Crystal record: CdIrNiGa (F-43m)

This crystal was modelled from MgIrNiGa (F-43m) by replacing Mg by Cd.

Method
PBEsol: plane-wave DFT (GPAW), gave the structure
HSE06: hybrid DFT (VASP), relaxed for itself
PET-OMat-S: machine-learned potential, relaxed for itself
r2SCAN: meta-GGA DFT (VASP), relaxed for itself

Computing times, on virtual CPUs of a shared AMD EPYC server
Method | k-points | One run
PBEsol (GPAW) | 10×10×10 | 61 s on 2 CPUs
r2SCAN (VASP) | 10×10×10 | not given
r2SCAN-L (VASP) | 10×10×10 | not given
HSE06 (VASP) | 8×8×8 | not given
HSEsol (VASP) | 8×8×8 | not given
RPA@r2SCAN (VASP) | n/a | not given
PET-OMat-S | n/a | under 1 s on 1 CPU
PBEsol+DMFT (w2dynamics) | 18×18×18 | not given
One run is the wall time to compute the 4-atom cell from scratch, at fixed geometry with those k-points, plus any analysis of its bands, orbitals and charges, which differs between methods. HSE06 (VASP) takes its exact exchange from every second k-point along each axis. HSEsol (VASP) takes its exact exchange from every second k-point along each axis. The RPA's time for a cell covers about twenty starts of its program, on the primitive cell and several k-meshes, which count as one run. DMFT's k-points and times are for primitive cells, which can have fewer atoms, and one run covers its bands and all the iterations of its loop.

A machine-learned potential finds that this structure, once disturbed, distorts and gains at least 19 meV per atom. The properties listed below are for a state with no moment on Ni. The Fermi velocity is from interpolated bands, which at times puts it 10 to 20% too low. HSE06 tends to make a metal's bands too wide and its moments too large, so a GGA is often nearer to measurement. The density of states is a broadened average over interpolated bands, and can be 20% or more from the value at the Fermi level itself.

Structure
Cubic, F-43m (No. 216), with a = 6.108 Å
Cd 4a (0, 0, 0)
Ni 4c (1/4, 1/4, 1/4)
Ga 4b (0, 0, 1/2)
Ir 4d (1/4, 1/4, 3/4)

Properties
Property | PBEsol | HSE06 | PET-OMat-S | r2SCAN
Formation energy (eV/atom) | −0.096 | −0.152 | −0.054 | −0.084
Volume per atom (Å³) | 14.24 | 14.57 | 14.94 | 14.53
Density of states at E_F (states/eV per atom) | 0.50 | 0.35 | n/a | 0.49
Highest phonon at Γ (cm⁻¹) | 205 | n/a | 193 | 203
Mean Fermi velocity (10⁵ m/s) | 5.0 | 8.6 | n/a | 5.1

It has no band gap in PBEsol, and the states at the Fermi level are mainly Ni d and Ir d. It has none in HSE06 or HSEsol either. Dynamical mean-field theory (PBEsol+DMFT in w2dynamics; U = 8.5 eV and J = 0.93 eV on Ni d) describes the paramagnet at 600 K. Such results depend on U and J. The paramagnet is a Fermi liquid. It has a mass enhancement of 1.3 and no large unscreened d moment.

Stability
At 0 K, PBEsol finds it unstable against strain. The RPA's numerical error is about 5 meV per atom in a crystal with a clear gap and 15 in one without, or at times three times that, so it doesn't resolve smaller differences. Its formation energies count from magnetic elements whose own energies can be 0.1 to 0.2 eV per atom off. In RPA@r2SCAN (VASP), at the PBEsol geometry and so with some strain energy, this crystal's formation energy from the elements is −0.126 eV/atom.